Relaxed structures: HfZr2TiO8

One point defect at a time was put into HfZr2TiO8: Ti vacancy; Hf vacancy. The perfect cell has 48 atoms. Its lattice was held, and the atoms relaxed.

HfZr2TiO8 (I-4), relaxed in r2SCAN+D3(BJ)-ATM:
{"group": "I-4", "cell": {"a": 5.022, "c": 10.428}, "sites": [["Hf", "2c", 0, 0.5, 0.25], ["O", "8g", 0.2074, 0.7904, 0.343], ["O", "8g", 0.2221, 0.7771, 0.0921], ["Ti", "2a", 0, 0, 0], ["Zr", "2b", 0, 0, 0.5], ["Zr", "2d", 0, 0.5, 0.75]]}

A neutral Ti vacancy in HfZr2TiO8 (I-4), 48-atom cell, spin-polarized, relaxed in r2SCAN:
{"group": "I-4", "cell": {"a": 7.115, "c": 20.897}, "sites": [["Hf", "8g", 0.2468, 0.2491, 0.1253], ["O", "8g", 0.0001, 0.7221, 0.7037], ["O", "8g", 0.0004, 0.7067, 0.0794], ["O", "8g", 0.0009, 0.2777, 0.204], ["O", "8g", 0.0009, 0.7917, 0.3286], ["O", "8g", 0.001, 0.7795, 0.4533], ["O", "8g", 0.0012, 0.7916, 0.8274], ["O", "8g", 0.0022, 0.2952, 0.5784], ["O", "8g", 0.0043, 0.7591, 0.9491], ["Ti", "2b", 0, 0, 0.5], ["Ti", "2c", 0, 0.5, 0.25], ["Ti", "2d", 0, 0.5, 0.75], ["Zr", "4e", 0, 0, 0.251], ["Zr", "4f", 0, 0.5, 0.004], ["Zr", "8g", 0.2482, 0.2496, 0.8745]]}

A neutral Ti vacancy in HfZr2TiO8 (I-4), 48-atom cell, spin-polarized, relaxed in LDA:
{"group": "I-4", "cell": {"a": 7.034, "c": 20.511}, "sites": [["Hf", "8g", 0.2443, 0.7545, 0.8746], ["O", "8g", 0.0003, 0.7208, 0.2022], ["O", "8g", 0.0004, 0.2863, 0.0768], ["O", "8g", 0.0004, 0.7185, 0.7005], ["O", "8g", 0.0012, 0.7898, 0.3278], ["O", "8g", 0.0015, 0.2244, 0.4528], ["O", "8g", 0.0015, 0.7921, 0.8227], ["O", "8g", 0.0023, 0.2731, 0.5759], ["O", "8g", 0.0033, 0.7478, 0.9432], ["Ti", "2b", 0, 0, 0.5], ["Ti", "2c", 0, 0.5, 0.25], ["Ti", "2d", 0, 0.5, 0.75], ["Zr", "4e", 0, 0, 0.2535], ["Zr", "4f", 0, 0.5, 0.0008], ["Zr", "8g", 0.2439, 0.2472, 0.8747]]}

A neutral Ti vacancy in HfZr2TiO8 (I-4), 48-atom cell, spin-polarized, relaxed in r2SCAN+D3(BJ)-ATM:
{"group": "I-4", "cell": {"a": 7.103, "c": 20.855}, "sites": [["Hf", "8g", 0.2469, 0.2491, 0.1253], ["O", "8g", 0.0001, 0.2779, 0.7035], ["O", "8g", 0.0003, 0.7073, 0.0792], ["O", "8g", 0.0008, 0.7796, 0.4531], ["O", "8g", 0.0008, 0.2777, 0.2038], ["O", "8g", 0.0009, 0.7913, 0.3284], ["O", "8g", 0.0012, 0.7912, 0.8272], ["O", "8g", 0.0023, 0.295, 0.5782], ["O", "8g", 0.0038, 0.7594, 0.949], ["Ti", "2b", 0, 0, 0.5], ["Ti", "2c", 0, 0.5, 0.25], ["Ti", "2d", 0, 0.5, 0.75], ["Zr", "4e", 0, 0, 0.251], ["Zr", "4f", 0, 0.5, 0.004], ["Zr", "8g", 0.2482, 0.2494, 0.8746]]}

A neutral Hf vacancy in HfZr2TiO8 (I-4), 48-atom cell, spin-polarized, relaxed in r2SCAN:
{"group": "I-4", "cell": {"a": 7.115, "c": 20.897}, "sites": [["Hf", "2b", 0, 0, 0.5], ["Hf", "2c", 0, 0.5, 0.25], ["Hf", "2d", 0, 0.5, 0.75], ["O", "8g", 0.0218, 0.283, 0.9191], ["O", "8g", 0.028, 0.7559, 0.1691], ["O", "8g", 0.0294, 0.7588, 0.6717], ["O", "8g", 0.0322, 0.2712, 0.4219], ["O", "8g", 0.0345, 0.2467, 0.0489], ["O", "8g", 0.0409, 0.7468, 0.7966], ["O", "8g", 0.0414, 0.2373, 0.5481], ["O", "8g", 0.0459, 0.7466, 0.2953], ["Ti", "8g", 0.2437, 0.2519, 0.8764], ["Zr", "4e", 0, 0, 0.2502], ["Zr", "4f", 0, 0.5, 0.5048], ["Zr", "8g", 0.2478, 0.7487, 0.8745]]}

A neutral Hf vacancy in HfZr2TiO8 (I-4), 48-atom cell, spin-polarized, relaxed in LDA:
{"group": "I-4", "cell": {"a": 7.034, "c": 20.511}, "sites": [["Hf", "2b", 0, 0, 0.5], ["Hf", "2c", 0, 0.5, 0.25], ["Hf", "2d", 0, 0.5, 0.75], ["O", "8g", 0.0237, 0.2737, 0.9214], ["O", "8g", 0.0238, 0.2593, 0.0559], ["O", "8g", 0.0269, 0.2481, 0.4222], ["O", "8g", 0.0295, 0.7523, 0.1742], ["O", "8g", 0.0325, 0.7537, 0.6717], ["O", "8g", 0.0401, 0.7486, 0.7974], ["O", "8g", "1/24", 0.2447, 0.5472], ["O", "8g", 0.0455, 0.7472, 0.2976], ["Ti", "8g", 0.2438, 0.7553, 0.1228], ["Zr", "4e", 0, 0, 0.2522], ["Zr", "4f", 0, 0.5, 0.5008], ["Zr", "8g", 0.2458, 0.75, 0.8754]]}

A neutral Hf vacancy in HfZr2TiO8 (I-4), 48-atom cell, spin-polarized, relaxed in r2SCAN+D3(BJ)-ATM:
{"group": "I-4", "cell": {"a": 7.103, "c": 20.855}, "sites": [["Hf", "2b", 0, 0, 0.5], ["Hf", "2c", 0, 0.5, 0.25], ["Hf", "2d", 0, 0.5, 0.75], ["O", "8g", 0.0217, 0.2827, 0.9193], ["O", "8g", 0.0281, 0.7558, 0.1692], ["O", "8g", 0.0294, 0.7585, 0.6719], ["O", "8g", 0.032, 0.272, 0.4221], ["O", "8g", 0.0341, 0.2458, 0.0488], ["O", "8g", 0.0404, 0.2372, 0.5484], ["O", "8g", 0.0406, 0.7469, 0.7968], ["O", "8g", 0.0456, 0.7467, 0.2955], ["Ti", "8g", 0.2436, 0.2521, 0.8765], ["Zr", "4e", 0, 0, 0.2502], ["Zr", "4f", 0, 0.5, 0.5047], ["Zr", "8g", 0.2478, 0.749, 0.8746]]}
